Relaxed structures: TiIrPt2

One point defect at a time was put into TiIrPt2: Ir vacancy; Ti-on-Pt antisite. The perfect cell has 32 atoms. Its lattice was held, and the atoms relaxed.

TiIrPt2 (P4/mmm), relaxed in PBEsol:
{"group": "P4/mmm", "cell": {"a": 3.84, "c": 3.935}, "sites": [["Ir", "1c", 0.5, 0.5, 0], ["Pt", "2e", 0, 0.5, 0.5], ["Ti", "1a", 0, 0, 0]]}

TiIrPt2 (P4/mmm), relaxed in r2SCAN+SOC:
{"group": "P4/mmm", "cell": {"a": 3.858, "c": 3.953}, "sites": [["Ir", "1c", 0.5, 0.5, 0], ["Pt", "2e", 0, 0.5, 0.5], ["Ti", "1a", 0, 0, 0]]}

A neutral Ir vacancy in TiIrPt2 (P4/mmm), 32-atom cell, relaxed in r2SCAN:
{"group": "I4/mmm", "cell": {"a": 10.913, "c": 7.916}, "sites": [["Ir", "2b", 0, 0, 0.5], ["Ir", "4c", 0, 0.5, 0], ["Ir", "8h", 0.2452, 0.2452, 0], ["Pt", "16k", 0.1254, 0.3746, 0.25], ["Pt", "16m", 0.1239, 0.1239, 0.2504], ["Ti", "8i", 0, 0.2471, 0], ["Ti", "8j", 0, 0.2506, 0.5]]}

A neutral Ir vacancy in TiIrPt2 (P4/mmm), 32-atom cell, relaxed in PBEsol:
{"group": "I4/mmm", "cell": {"a": 10.861, "c": 7.87}, "sites": [["Ir", "2b", 0, 0, 0.5], ["Ir", "4c", 0, 0.5, 0], ["Ir", "8h", 0.2459, 0.2459, 0], ["Pt", "16k", 0.1253, 0.3747, 0.25], ["Pt", "16m", 0.1239, 0.1239, 0.2503], ["Ti", "8i", 0, 0.2467, 0], ["Ti", "8j", 0, 0.2505, 0.5]]}

A neutral Ir vacancy in TiIrPt2 (P4/mmm), 32-atom cell, relaxed in r2SCAN+SOC:
{"group": "I4/mmm", "cell": {"a": 10.912, "c": 7.906}, "sites": [["Ir", "2b", 0, 0, 0.5], ["Ir", "4c", 0, 0.5, 0], ["Ir", "8h", 0.2452, 0.2452, 0], ["Pt", "16k", 0.1254, 0.3746, 0.25], ["Pt", "16m", 0.1239, 0.1239, 0.2506], ["Ti", "8i", 0, 0.2468, 0], ["Ti", "8j", 0, 0.2507, 0.5]]}

A neutral Ti-on-Pt antisite in TiIrPt2 (P4/mmm), 32-atom cell, relaxed in r2SCAN:
{"group": "Fmmm", "cell": {"a": 7.916, "b": 15.434, "c": 15.434}, "sites": [["Ir", "16k", 0.25, 0.1265, 0.25], ["Ir", "16o", 0.2499, 0.1204, 0], ["Pt", "4b", 0, 0, 0.5], ["Pt", "8c", 0, 0.25, 0.25], ["Pt", "8h", 0, 0.2467, 0], ["Pt", "8i", 0, 0, 0.2506], ["Pt", "16m", 0, 0.12, 0.1244], ["Pt", "16m", 0, 0.1268, 0.3755], ["Ti", "4a", 0, 0, 0], ["Ti", "16j", 0.25, 0.25, 0.1247], ["Ti", "16n", 0.2395, 0, 0.3711]]}

A neutral Ti-on-Pt antisite in TiIrPt2 (P4/mmm), 32-atom cell, relaxed in PBEsol:
{"group": "Fmmm", "cell": {"a": 7.87, "b": 15.36, "c": 15.36}, "sites": [["Ir", "16k", 0.25, 0.1263, 0.25], ["Ir", "16o", 0.2499, 0.1212, 0], ["Pt", "4a", 0, 0, 0], ["Pt", "8c", 0, 0.25, 0.25], ["Pt", "8h", 0, 0.2471, 0.5], ["Pt", "8i", 0, 0, 0.2497], ["Pt", "16m", 0, 0.1208, 0.3755], ["Pt", "16m", 0, 0.1266, 0.1246], ["Ti", "4b", 0, 0, 0.5], ["Ti", "16j", 0.25, 0.25, 0.1248], ["Ti", "16n", 0.2413, 0, 0.1282]]}

A neutral Ti-on-Pt antisite in TiIrPt2 (P4/mmm), 32-atom cell, relaxed in r2SCAN+SOC:
{"group": "Fmmm", "cell": {"a": 7.906, "b": 15.432, "c": 15.432}, "sites": [["Ir", "16k", 0.25, 0.1264, 0.25], ["Ir", "16o", 0.2499, 0.1207, 0], ["Pt", "4a", 0, 0, 0], ["Pt", "8c", 0, 0.25, 0.25], ["Pt", "8h", 0, 0.2468, 0.5], ["Pt", "8i", 0, 0, 0.2496], ["Pt", "16m", 0, 0.1201, 0.3756], ["Pt", "16m", 0, 0.1268, 0.1246], ["Ti", "4b", 0, 0, 0.5], ["Ti", "16j", 0.25, 0.25, 0.1247], ["Ti", "16n", 0.2397, 0, 0.1289]]}
